Ta2Cu (P4/mmm)

Ta2Cu was built from Al2Cu (P4/mmm) by replacing Al by Ga, then replacing Ga by Ta.

Method
VASP relaxed the cell in PBEsol, with PBE PAW potentials (Cu, Ta_pv), a 500 eV cutoff, Gaussian smearing of 0.1 eV. A copy was also relaxed with the machine-learned potential PET-OMat-S and PBE (GPAW).

Computing times, on virtual CPUs of a shared server
Method | k-points | One run
PBEsol (VASP) | 9×9×12 | not given
PBE (GPAW) | 9×9×12 | 66 s on 2 CPUs
r2SCAN (VASP) | 9×9×12 | not given
PET-OMat-S | n/a | under 1 s on 1 CPU
One run is the wall time to compute the 3-atom cell from scratch, at fixed geometry with those k-points, plus any analysis of its bands, orbitals and charges, which differs between methods.

A machine-learned potential finds that this structure, once disturbed, distorts and gains at least 625 meV per atom. The density of states is a broadened average over interpolated bands, and can be 20% or more from the value at the Fermi level itself. The Fermi velocity is from interpolated bands, which at times puts it 10 to 20% too low.

Structure
The crystal is tetragonal, P4/mmm (No. 123), with a = 4.157 Å, c = 3.031 Å. Its sites are Ta 2e (0, 1/2, 1/2); Cu 1a (0, 0, 0).

Properties
Property | PBEsol | PET-OMat-S | PBE
Formation energy (eV/atom) | 0.693 | 0.686 | 0.672
Volume per atom (Å³) | 17.46 | 18.05 | 18.16
Bulk modulus (GPa) | 177 | 165 | n/a
Density of states at E_F (states/eV per atom) | 0.60 | n/a | 0.63
Shear modulus (GPa) | 53 | 37 | n/a
Debye temperature from elasticity (K) | 255 | 217 | n/a
Highest phonon at Γ (cm⁻¹) | n/a | 236 | 232
Mean Fermi velocity (10⁵ m/s) | 4.7 | n/a | 4.5

It has no band gap in PBEsol, and the states at the Fermi level are mainly Ta d.

Stability
At 0 K, PBEsol in the program Quantum ESPRESSO finds no imaginary vibration at the zone centre, though PET-OMat-S finds it unstable, with imaginary vibration in a supercell of 48 atoms (down to 100i cm⁻¹). In PBEsol it is unstable against its elements.